Relaxed structures: TiS3

In TiS3, one S atom in 24 (site 3 of 3) was replaced by Li, Co or Ni. All runs used one cell of 32 atoms, in which the atoms and the lattice relaxed.

TiS3 (P21/m), relaxed in r2SCAN+rVV10:
{"group": "P2_1/m", "cell": {"a": 4.996, "b": 3.402, "c": 8.817, "beta": 97.39}, "sites": [["S", "2e", 0.0286, 0.75, 0.8221], ["S", "2e", 0.2618, 0.25, 0.5502], ["S", "2e", 0.378, 0.25, 0.1746], ["Ti", "2e", 0.2158, 0.75, 0.3476]]}

Li substituting for S (site 3 of 3) in TiS3 (P21/m), 1 in 24, spin-polarized, relaxed in r2SCAN+rVV10:
32
Lattice="-4.974 6.7689 0.2956 -4.974 -6.7689 0.2956 3.1597 0 8.8237" pbc="T T T"
Li -7.455 2.538 0.897
S -0.842 0.804 1.765
S -3.772 0.802 1.955
S -3.772 4.275 1.955
S -3.749 -5.856 2.086
S -3.749 -2.605 2.086
S -5.816 -2.497 2.061
S -5.825 0.916 2.19
S -5.825 4.161 2.19
Ti 0.264 -0.85 3.259
Ti -4.839 -4.231 3.583
Ti -4.71 -0.843 3.555
Ti -4.576 2.538 3.561
S -2.168 -0.868 4.296
S -2.168 2.538 4.279
S -7.142 -0.824 4.591
S 0.436 0.864 5.018
S -4.538 -2.556 5.314
S -4.675 0.864 5.317
S -4.675 4.213 5.317
Ti -2.063 -2.437 6.121
Ti -2.047 0.869 6.069
Ti -2.047 4.208 6.069
Ti -7.037 0.745 6.417
S -0.963 -4.231 7.455
S -3 -4.231 7.574
S -0.958 -0.825 7.565
S -2.995 2.538 7.618
S -0.959 2.538 7.578
S -2.994 -0.801 7.665
S -2.994 5.878 7.665
S -5.932 -0.867 7.861

Li substituting for S (site 3 of 3) in TiS3 (P21/m), 1 in 24, spin-polarized, relaxed in rVV10:
32
Lattice="-5.0202 6.8476 0.3251 -5.0202 -6.8476 0.3251 3.1379 0 8.8423" pbc="T T T"
Li -7.552 2.568 0.935
S -0.906 0.812 1.758
S -3.837 0.81 1.96
S -3.837 4.326 1.96
S -3.819 -5.921 2.094
S -3.819 -2.638 2.094
S -5.926 -2.524 2.083
S -5.926 0.926 2.217
S -5.926 4.209 2.217
Ti 0.233 -0.858 3.253
Ti -4.914 -4.28 3.611
Ti -4.787 -0.853 3.578
Ti -4.652 2.568 3.588
S -2.216 -0.876 4.327
S -2.215 2.568 4.313
S -7.236 -0.836 4.652
S 0.42 0.874 5.036
S -4.6 -2.586 5.361
S -4.747 0.873 5.364
S -4.747 4.263 5.364
Ti -2.082 0.878 6.12
Ti -2.082 4.258 6.12
Ti -2.105 -2.453 6.176
Ti -7.126 0.741 6.501
S -0.982 -4.28 7.483
S -3.046 -4.28 7.646
S -0.968 -0.831 7.628
S -0.969 2.568 7.637
S -3.034 -0.804 7.745
S -3.036 2.568 7.686
S -3.034 5.94 7.745
S -5.988 -0.881 7.953

Co substituting for S (site 3 of 3) in TiS3 (P21/m), 1 in 24, spin-polarized, relaxed in r2SCAN+rVV10:
32
Lattice="-4.9668 6.7788 -0.0153 -4.9668 -6.7788 -0.0153 3.8266 0 8.8076" pbc="T T T"
S -5.317 -2.475 1.515
S -3.297 0.792 1.49
S -0.351 0.78 1.531
S -3.297 4.292 1.49
S -3.272 -2.586 1.568
S -8.238 0.891 1.552
S -5.342 0.894 1.612
S -5.342 4.19 1.612
Ti -4.393 -4.237 2.998
Ti -4.289 -0.846 3.047
Ti -4.21 2.542 3.02
Ti 0.678 -0.849 3.062
Co -1.84 -4.237 3.918
S -6.775 -0.844 3.948
S -1.815 2.542 3.936
S -1.808 -0.85 3.963
S -4.206 -2.592 4.788
S -4.364 0.886 4.8
S 0.761 0.897 4.803
S -4.364 4.198 4.8
Ti -1.814 0.855 5.718
Ti -1.814 4.229 5.718
Ti -1.81 -2.559 5.783
Ti -6.777 0.864 5.768
S -5.75 -0.88 7.212
S -2.823 -0.816 7.249
S -0.783 -0.814 7.227
S -2.819 2.542 7.23
S -0.783 2.542 7.196
S -2.818 -4.237 7.326
S -0.783 -4.237 7.288
S 2.144 -0.879 7.264

Co substituting for S (site 3 of 3) in TiS3 (P21/m), 1 in 24, spin-polarized, relaxed in rVV10:
32
Lattice="-5.0155 6.8574 -0.0397 -5.0155 -6.8574 -0.0397 3.9072 0 8.8737" pbc="T T T"
S -3.273 -2.611 1.523
S -5.347 -2.505 1.49
S -3.304 0.81 1.457
S -0.331 0.79 1.529
S -8.288 0.897 1.483
S -3.304 4.333 1.457
S -5.376 0.903 1.593
S -5.376 4.24 1.593
Ti -4.392 -4.286 2.979
Ti -4.301 -0.856 3.029
Ti -4.243 2.572 3.017
Ti 0.715 -0.859 3.069
S -6.814 -0.863 3.936
Co -1.851 -4.286 3.953
S -1.799 -0.852 3.976
S -1.809 2.572 3.951
S -4.219 -2.623 4.791
S -4.381 0.89 4.81
S 0.796 0.909 4.83
S -4.381 4.253 4.81
Ti -1.808 -5.987 5.809
Ti -1.808 -2.585 5.809
Ti -1.817 0.869 5.753
Ti -1.817 4.274 5.753
S -5.789 -0.893 7.232
S -0.77 2.572 7.244
S -0.769 -4.286 7.32
S 2.173 -0.887 7.332
S -2.842 -0.827 7.292
S -0.774 -0.821 7.272
S -2.834 2.572 7.288
S -2.832 -4.286 7.369

Ni substituting for S (site 3 of 3) in TiS3 (P21/m), 1 in 24, relaxed in r2SCAN+rVV10:
32
Lattice="-4.9781 6.7819 -0.0097 -4.9781 -6.7819 -0.0097 3.8296 0 8.7545" pbc="T T T"
S -5.323 -2.499 1.512
S -3.316 0.807 1.482
S -0.344 0.804 1.522
S -3.316 4.279 1.482
S -3.279 -2.585 1.57
S -8.257 0.889 1.56
S -5.357 0.891 1.608
S -5.357 4.195 1.608
Ti -4.38 -4.239 3.024
Ti -4.304 -0.848 3.03
Ti 0.674 -0.848 3.04
Ti -4.23 2.543 3.031
Ni -1.815 -4.239 3.914
S -1.819 -0.855 3.93
S -6.797 -0.84 3.92
S -1.818 2.543 3.923
S -4.25 -2.577 4.785
S -4.357 0.878 4.788
S 0.729 0.881 4.795
S -4.357 4.208 4.788
Ti -1.821 -2.557 5.716
Ti -6.799 0.861 5.707
Ti -1.821 0.852 5.7
Ti -1.821 4.234 5.7
S -2.828 -4.239 7.243
S -0.791 -4.239 7.207
S -5.771 -0.863 7.174
S 2.145 -0.866 7.218
S -2.833 -0.83 7.208
S -0.792 -0.832 7.184
S -2.828 2.543 7.211
S -0.792 2.543 7.181

Ni substituting for S (site 3 of 3) in TiS3 (P21/m), 1 in 24, relaxed in rVV10:
32
Lattice="-5.0372 6.8613 -0.0403 -5.0372 -6.8613 -0.0403 3.9286 0 8.8368" pbc="T T T"
S -3.279 -2.613 1.534
S -5.353 -2.53 1.484
S -3.308 0.818 1.453
S -0.316 0.815 1.524
S -8.317 0.897 1.493
S -3.308 4.328 1.453
S -5.38 0.9 1.574
S -5.38 4.246 1.574
Ti -4.391 -4.288 3.008
Ti -4.32 -0.858 3.014
Ti -4.249 2.573 3.018
Ti 0.717 -0.857 3.055
Ni -1.808 -4.288 3.935
S -6.849 -0.851 3.904
S -1.812 -0.865 3.944
S -1.81 2.573 3.939
S -4.278 -2.604 4.793
S -4.379 0.885 4.795
S 0.76 0.889 4.833
S -4.379 4.261 4.795
Ti -6.861 0.865 5.713
Ti -1.824 0.864 5.735
Ti -1.824 4.282 5.735
Ti -1.824 -2.581 5.753
S -5.822 -0.875 7.197
S -0.785 -0.84 7.237
S -0.787 2.573 7.236
S -2.853 -4.288 7.29
S -0.787 -4.288 7.257
S 2.181 -0.876 7.301
S -2.856 -0.839 7.261
S -2.853 2.573 7.261
